Relaxed structures: Rh4NiCu5

In Rh4NiCu5, every Cu atom was replaced by Mn, Fe, Ag or Pt. Each began in the structure of Rh4NiCu5, and the atoms and the lattice relaxed within its symmetry.

Rh4NiCu5 (P3m1), spin-polarized, relaxed in r2SCAN:
{"group": "P3m1", "cell": {"a": 2.621, "c": 21.094}, "sites": [["Cu", "1a", 0, 0, 0.3488], ["Cu", "1a", 0, 0, 0.958], ["Cu", "1c", "2/3", "1/3", 0.0539], ["Cu", "1c", "2/3", "1/3", 0.4442], ["Cu", "1c", "2/3", "1/3", 0.6481], ["Ni", "1a", 0, 0, 0.1489], ["Rh", "1a", 0, 0, 0.5461], ["Rh", "1a", 0, 0, 0.751], ["Rh", "1c", "2/3", "1/3", 0.2457], ["Rh", "1c", "2/3", "1/3", 0.8553]]}

Rh4NiMn5 (P3m1), spin-polarized, relaxed in PBEsol:
{"group": "P3m1", "cell": {"a": 2.584, "c": 20.251}, "sites": [["Mn", "1a", 0, 0, 0.3519], ["Mn", "1a", 0, 0, 0.9601], ["Mn", "1c", "2/3", "1/3", 0.0503], ["Mn", "1c", "2/3", "1/3", 0.4428], ["Mn", "1c", "2/3", "1/3", 0.6469], ["Ni", "1a", 0, 0, 0.1455], ["Rh", "1a", 0, 0, 0.5465], ["Rh", "1a", 0, 0, 0.7448], ["Rh", "1c", "2/3", "1/3", 0.2519], ["Rh", "1c", "2/3", "1/3", 0.8593]]}

Rh4NiFe5 (P3m1), spin-polarized, relaxed in PBEsol:
{"group": "P3m1", "cell": {"a": 2.606, "c": 20.91}, "sites": [["Fe", "1a", 0, 0, 0.3478], ["Fe", "1a", 0, 0, 0.9544], ["Fe", "1c", "2/3", "1/3", 0.0545], ["Fe", "1c", "2/3", "1/3", 0.4474], ["Fe", "1c", "2/3", "1/3", 0.6492], ["Ni", "1a", 0, 0, 0.1469], ["Rh", "1a", 0, 0, 0.5482], ["Rh", "1a", 0, 0, 0.7473], ["Rh", "1c", "2/3", "1/3", 0.2487], ["Rh", "1c", "2/3", "1/3", 0.8555]]}

Rh4NiAg5 (P3m1), spin-polarized, relaxed in PBEsol:
{"group": "P3m1", "cell": {"a": 2.732, "c": 22.851}, "sites": [["Ag", "1a", 0, 0, 0.3422], ["Ag", "1a", 0, 0, 0.9512], ["Ag", "1c", "2/3", "1/3", 0.0583], ["Ag", "1c", "2/3", "1/3", 0.4485], ["Ag", "1c", "2/3", "1/3", 0.6527], ["Ni", "1a", 0, 0, 0.1537], ["Rh", "1a", 0, 0, 0.5505], ["Rh", "1a", 0, 0, 0.7566], ["Rh", "1c", "2/3", "1/3", 0.2387], ["Rh", "1c", "2/3", "1/3", 0.8476]]}

Rh4NiPt5 (P3m1), spin-polarized, relaxed in PBEsol:
{"group": "P3m1", "cell": {"a": 2.702, "c": 22.36}, "sites": [["Ni", "1a", 0, 0, 0.1522], ["Pt", "1a", 0, 0, 0.3426], ["Pt", "1a", 0, 0, 0.9511], ["Pt", "1c", "2/3", "1/3", 0.0585], ["Pt", "1c", "2/3", "1/3", 0.4494], ["Pt", "1c", "2/3", "1/3", 0.6518], ["Rh", "1a", 0, 0, 0.5505], ["Rh", "1a", 0, 0, 0.754], ["Rh", "1c", "2/3", "1/3", 0.2408], ["Rh", "1c", "2/3", "1/3", 0.8492]]}

Rh4NiPt5 (P3m1), held on the lattice of Rh4NiCu5, spin-polarized, relaxed in r2SCAN:
{"group": "P3m1", "cell": {"a": 2.621, "c": 21.094}, "sites": [["Ni", "1a", 0, 0, 0.1517], ["Pt", "1a", 0, 0, 0.3419], ["Pt", "1a", 0, 0, 0.9525], ["Pt", "1c", "2/3", "1/3", 0.0592], ["Pt", "1c", "2/3", "1/3", 0.4485], ["Pt", "1c", "2/3", "1/3", 0.6518], ["Rh", "1a", 0, 0, 0.5501], ["Rh", "1a", 0, 0, 0.754], ["Rh", "1c", "2/3", "1/3", 0.2398], ["Rh", "1c", "2/3", "1/3", 0.8504]]}

Rh4NiPt5 (P3m1), held on the lattice of Rh4NiCu5, spin-polarized, relaxed in PBEsol:
{"group": "P3m1", "cell": {"a": 2.607, "c": 21.006}, "sites": [["Ni", "1a", 0, 0, 0.1519], ["Pt", "1a", 0, 0, 0.3422], ["Pt", "1a", 0, 0, 0.9525], ["Pt", "1c", "2/3", "1/3", 0.0591], ["Pt", "1c", "2/3", "1/3", 0.4484], ["Pt", "1c", "2/3", "1/3", 0.6516], ["Rh", "1a", 0, 0, 0.5499], ["Rh", "1a", 0, 0, 0.7537], ["Rh", "1c", "2/3", "1/3", 0.2403], ["Rh", "1c", "2/3", "1/3", 0.8505]]}
